Hf2Fe2Ir2TlGa (P-4m2)

Hf2Fe2Ir2TlGa was modelled from HfFeIrGa (F-43m) by making a 2 + 2 superlattice of Ga and Al (001) planes, then replacing Al by Tl.

Structure relaxed by r2SCAN in the program VASP. Relaxed separately: PBEsol (VASP) and the machine-learned potential PET-OMat-S.

Computing times, on virtual CPUs of a shared Intel Xeon server
Method | k-points | One run
r2SCAN (VASP) | 7×7×3 | 3.7 min on 6 CPUs
PBEsol (VASP) | 7×7×3 | 95 s on 8 CPUs
mTASK (VASP) | 7×7×3 | 7.4 min on 2 CPUs
LAK (VASP) | 7×7×3 | 15 min on 2 CPUs
PET-OMat-S | n/a | under 1 s on 1 CPU
One run is the wall time to compute the 16-atom cell from scratch, at fixed geometry with those k-points, plus any analysis of its bands, orbitals and charges, which differs between methods.

The properties listed below are for a state with no moment on Fe. Optical values are for the mean permittivity over polarisations, from direct transitions, broadened by 0.1 eV or more, and lack excitons, local fields and phonons. They have a k-mesh of their own (10×10×4), which can leave them a few per cent off. Free electrons have Gaussian fillings of 0.2 eV here, and an assumed damping of 0.1 eV. In tests on known metals, the reflectance of orange or red light was typically 5 points off, but up to 30 in coloured ones such as copper and gold. In tests on known crystals, the index and extinction at 193 nm were typically 0.1 off, and at times 0.6.

Property | Method and value
Formation energy (eV/atom) | r2SCAN gives −0.298, PBEsol gives −0.370, PET-OMat-S gives −0.312
Volume per atom (Å³) | r2SCAN gives 15.41, PBEsol gives 15.16, PET-OMat-S gives 15.78
Reflectance at 589 nm (%) | r2SCAN gives 53.4, PBEsol gives 55.8
Refractive index at 589 nm | r2SCAN gives 4.37, PBEsol gives 4.15
Extinction coefficient at 193 nm | r2SCAN gives 2.38, PBEsol gives 2.38
Bulk modulus (GPa) | PET-OMat-S gives 173

It has no band gap in r2SCAN, and the states at the Fermi level are mainly Fe d.

At 0 K, PET-OMat-S finds no imaginary vibration in a supercell of 64 atoms.

data_Hf2Fe2Ir2TlGa
_symmetry_space_group_name_H-M 'P-4m2'
_symmetry_Int_Tables_number 115
_cell_length_a 4.422
_cell_length_b 4.422
_cell_length_c 12.613
_cell_angle_alpha 90
_cell_angle_beta 90
_cell_angle_gamma 90
loop_
_atom_site_label
_atom_site_fract_x
_atom_site_fract_y
_atom_site_fract_z
Fe1 0 0 0
Fe2 0 0 0.5
Fe3 0.5 0.5 0.2614
Tl1 0.5 0 0.1293
Ga1 0 0.5 0.3782
Hf1 0 0.5 0.1306
Hf2 0.5 0 0.381
Ir1 0.5 0.5 0
Ir2 0.5 0.5 0.5
Ir3 0 0 0.2629